Computed properties of Ir3Sn4 (R-3m)

The starting structure is a calculated one from the Alexandria database (agm002320605).

Structure relaxed by r2SCAN in our DFT code. Also run on that structure: the hybrid HSE06 (our DFT code). Relaxed separately: PBEsol (our DFT code) and the machine-learned potential PET-OMAD-S.

Computing times, on virtual CPUs of a shared AMD EPYC server
Method | k-points | One run
r2SCAN (our DFT code) | 11×11×11 | 94 s on 2 CPUs
r2SCAN (VASP) | 11×11×11 | not given
PBEsol (our DFT code) | 11×11×11 | 86 s on 1 CPU
HSE06 (our DFT code) | 10×10×10 | 83 s on 16 CPUs
HISS (our DFT code) | 10×10×10 | 82 s on 16 CPUs
PET-OMAD-S | n/a | under 1 s on 1 CPU
One run is the wall time to compute the 7-atom cell from scratch, at fixed geometry with those k-points, plus any analysis of its bands, orbitals and charges, which differs between methods.

HSE06 tends to make a metal's bands too wide and its moments too large, so a GGA is often nearer to measurement. The density of states is a broadened average over interpolated bands, and can be 20% or more from the value at the Fermi level itself.

The crystal is trigonal (R-3m). Its primitive cell in POSCAR format:
Ir3Sn4
1.0
4.1706 0 0
-2.0853 -3.6118 0
0 2.4079 -9.4489
Sn Ir
4 3
Direct
0.8016 0.6031 0.4047
0.1984 0.3969 0.5953
0.6209 0.2419 0.8628
0.3791 0.7581 0.1372
0 0 0
0.9032 0.8065 0.7097
0.0968 0.1935 0.2903

At 0 K, PBEsol finds no imaginary vibration at the zone centre.

Formation energy (eV/atom): r2SCAN gives −0.241, PBEsol gives −0.226, PET-OMAD-S gives −0.226
Volume per atom (Å³): r2SCAN gives 20.33, PBEsol gives 20.11, PET-OMAD-S gives 20.10
Bulk modulus (GPa): PBEsol gives 151, PET-OMAD-S gives 143
Density of states at E_F (states/eV per atom): r2SCAN gives 0.39, HSE06 gives 0.30, PBEsol gives 0.41
Shear modulus (GPa): PBEsol gives 55, PET-OMAD-S gives 49
Debye temperature from elasticity (K): PBEsol gives 259, PET-OMAD-S gives 244
Highest phonon at Γ (cm⁻¹): PBEsol gives 192, PET-OMAD-S gives 191

It has no band gap in r2SCAN. It has none in HSE06 or HISS either.